Trigonal Fe2PI from first principles

Fe2PI was modelled from Mn2PBr (R-3m; itself made from MnS by substitution) by replacing Br by I, then replacing Mn by Fe.

PBEsol: plane-wave DFT (VASP), gave the structure
PET-OMat-S: machine-learned potential, relaxed for itself

Computing times, on virtual CPUs of a shared server
Method | k-points | One run
PBEsol (VASP) | 12×12×12 | 3.9 min on 4 CPUs
PET-OMat-S | n/a | under 1 s on 1 CPU
One run is the wall time to compute the 4-atom cell from scratch, at fixed geometry with those k-points, plus any analysis of its bands, orbitals and charges, which differs between methods.

A machine-learned potential finds that this structure, once disturbed, distorts and gains at least 183 meV per atom. The density of states is a broadened average over interpolated bands, and can be 20% or more from the value at the Fermi level itself. The formation energy's elemental references include the I2 molecule and orthorhombic P. The Fermi velocity is from interpolated bands, which at times puts it 10 to 20% too low. Bulk Fe2PI was computed with parallel spins. At its relaxed geometry under PBEsol, the lower of two antiparallel starts ends within 15 meV per magnetic atom, so the true order is left open.

data_Fe2PI
_symmetry_space_group_name_H-M 'R-3m'
_symmetry_Int_Tables_number 166
_cell_length_a 3.517
_cell_length_b 3.517
_cell_length_c 17.24
_cell_angle_alpha 90
_cell_angle_beta 90
_cell_angle_gamma 120
loop_
_atom_site_label
_atom_site_fract_x
_atom_site_fract_y
_atom_site_fract_z
P1 0 0 0.5
Fe1 0 0 0.2165
I1 0 0 0

At 0 K, PET-OMat-S finds a vibration that is very soft or unstable.

Formation energy (eV/atom): PBEsol gives −0.107, PET-OMat-S gives −0.009
Spin moment per atom (μB): PBEsol gives 0.48
Volume per atom (Å³): PBEsol gives 15.39, PET-OMat-S gives 16.27
Bulk modulus (GPa): PET-OMat-S gives 42
Density of states at E_F (states/eV per atom): PBEsol gives 0.96
Mean Fermi velocity (10⁵ m/s): PBEsol gives 2.0

It has no band gap in PBEsol, and the states at the Fermi level are mainly Fe d.